Relaxed structures: RbTlGeCl5Br

In RbTlGeCl5Br, every Rb atom was replaced by K or Cs. Each began in the structure of RbTlGeCl5Br, and the atoms and the lattice relaxed within its symmetry.

RbTlGeCl5Br (Imm2), relaxed in r2SCAN (our DFT code):
{"group": "Imm2", "cell": {"a": 7.036, "b": 7.099, "c": 10.027}, "sites": [["Br", "2a", 0, 0, 0.5037], ["Cl", "2a", 0, 0, 0.9817], ["Cl", "8e", 0.2322, 0.2304, 0.7506], ["Ge", "2a", 0, 0, 0.7517], ["Rb", "2b", 0, 0.5, 0.5009], ["Tl", "2b", 0, 0.5, 0.9981]]}

RbTlGeCl5Br (Imm2), relaxed in rev-vdW-DF2 (CP2K):
{"group": "Imm2", "cell": {"a": 7.016, "b": 7.077, "c": 9.953}, "sites": [["Br", "2a", 0, 0, 0.4983], ["Cl", "2a", 0, 0, 0.9868], ["Cl", "8e", 0.2369, 0.2352, 0.7503], ["Ge", "2a", 0, 0, 0.7515], ["Rb", "2b", 0, 0.5, 0.5012], ["Tl", "2b", 0, 0.5, 0.9995]]}

KTlGeCl5Br (Imm2), relaxed in PBEsol (our DFT code):
{"group": "Imm2", "cell": {"a": 6.886, "b": 6.918, "c": 9.872}, "sites": [["Br", "2a", 0, 0, 0.4989], ["Cl", "2a", 0, 0, 0.0149], ["Cl", "8e", 0.2365, 0.2357, 0.2492], ["Ge", "2a", 0, 0, 0.2481], ["K", "2b", 0, 0.5, 0.5004], ["Tl", "2b", 0, 0.5, 0.0022]]}

KTlGeCl5Br (Imm2), relaxed in rev-vdW-DF2 (CP2K):
{"group": "Imm2", "cell": {"a": 6.959, "b": 6.976, "c": 9.933}, "sites": [["Br", "2a", 0, 0, 0.5017], ["Cl", "2a", 0, 0, 0.0126], ["Cl", "8e", 0.2384, 0.238, 0.2497], ["Ge", "2a", 0, 0, 0.2484], ["K", "2b", 0, 0.5, 0.4999], ["Tl", "2b", 0, 0.5, 0.0002]]}

CsTlGeCl5Br (Imm2), relaxed in PBEsol (our DFT code):
{"group": "Imm2", "cell": {"a": 6.996, "b": 7.248, "c": 10.021}, "sites": [["Br", "2a", 0, 0, 0.5004], ["Cl", "2a", 0, 0, 0.9777], ["Cl", "8e", 0.2342, 0.2253, 0.7472], ["Cs", "2b", 0, 0.5, 0.5034], ["Ge", "2a", 0, 0, 0.7482], ["Tl", "2b", 0, 0.5, 0.0198]]}

CsTlGeCl5Br (Imm2), relaxed in rev-vdW-DF2 (CP2K):
{"group": "Imm2", "cell": {"a": 7.128, "b": 7.271, "c": 10.028}, "sites": [["Br", "2a", 0, 0, 0.4989], ["Cl", "2a", 0, 0, 0.9848], ["Cl", "8e", 0.2339, 0.2295, 0.7502], ["Cs", "2b", 0, 0.5, 0.5029], ["Ge", "2a", 0, 0, 0.7513], ["Tl", "2b", 0, 0.5, 0.9998]]}

KTlGeCl5Br (Imm2), held on the lattice of RbTlGeCl5Br, relaxed in r2SCAN (our DFT code):
{"group": "Imm2", "cell": {"a": 7.036, "b": 7.101, "c": 10.027}, "sites": [["Br", "2a", 0, 0, 0.504], ["Cl", "2a", 0, 0, 0.9821], ["Cl", "8e", 0.2322, 0.2304, 0.7509], ["Ge", "2a", 0, 0, 0.7521], ["K", "2b", 0, 0.5, 0.4989], ["Tl", "2b", 0, 0.5, 0.9977]]}

KTlGeCl5Br (Imm2), held on the lattice of RbTlGeCl5Br, relaxed in PBEsol (our DFT code):
{"group": "Imm2", "cell": {"a": 6.937, "b": 7.017, "c": 9.904}, "sites": [["Br", "2a", 0, 0, 0.5015], ["Cl", "2a", 0, 0, 0.9843], ["Cl", "8e", 0.2351, 0.2328, 0.7507], ["Ge", "2a", 0, 0, 0.7518], ["K", "2b", 0, 0.5, 0.4996], ["Tl", "2b", 0, 0.5, 0.9984]]}

KTlGeCl5Br (Imm2), held on the lattice of RbTlGeCl5Br, relaxed in rev-vdW-DF2 (CP2K):
{"group": "Imm2", "cell": {"a": 7.015, "b": 7.077, "c": 9.953}, "sites": [["Br", "2a", 0, 0, 0.4984], ["Cl", "2a", 0, 0, 0.9869], ["Cl", "8e", 0.2369, 0.2352, 0.7503], ["Ge", "2a", 0, 0, 0.7516], ["K", "2b", 0, 0.5, 0.5002], ["Tl", "2b", 0, 0.5, 0]]}
